Relaxed structures: GaAlSb2

Biaxial strain was applied to GaAlSb2 in the (0001) plane. Positive strain is tensile. Indices refer to the conventional cell of the ordered crystal (R3m). On the cubic axes of the simpler crystal in which Al and Ga aren't told apart, (0001) is of the type {111}. The atoms and the rest of the lattice relaxed, so that the only stress is the imposed one.

GaAlSb2 (R3m), -1% biaxial strain in the (0001) plane, relaxed in PBEsol (VASP):
{"group": "R3m", "cell": {"a": 4.3, "c": 21.387}, "sites": [["Al", "3a", 0, 0, 0.9997], ["Ga", "3a", 0, 0, 0.4996], ["Sb", "3a", 0, 0, 0.3759], ["Sb", "3a", 0, 0, 0.8748]]}

GaAlSb2 (R3m), +1% biaxial strain in the (0001) plane, relaxed in PBEsol (VASP):
{"group": "R3m", "cell": {"a": 4.387, "c": 21.161}, "sites": [["Al", "3a", 0, 0, 0.9995], ["Ga", "3a", 0, 0, 0.4997], ["Sb", "3a", 0, 0, 0.1258], ["Sb", "3a", 0, 0, 0.6251]]}

GaAlSb2 (R3m), +2% biaxial strain in the (0001) plane, relaxed in PBEsol (VASP):
{"group": "R3m", "cell": {"a": 4.43, "c": 21.047}, "sites": [["Al", "3a", 0, 0, 0.9991], ["Ga", "3a", 0, 0, 0.4993], ["Sb", "3a", 0, 0, 0.1261], ["Sb", "3a", 0, 0, 0.6255]]}

GaAlSb2 (R3m), +2% biaxial strain in the (0001) plane, other dimensions held, relaxed in PBEsol (VASP):
{"group": "R3m", "cell": {"a": 4.43, "c": 21.272}, "sites": [["Al", "3a", 0, 0, 0.9994], ["Ga", "3a", 0, 0, 0.4996], ["Sb", "3a", 0, 0, 0.1259], ["Sb", "3a", 0, 0, 0.6252]]}
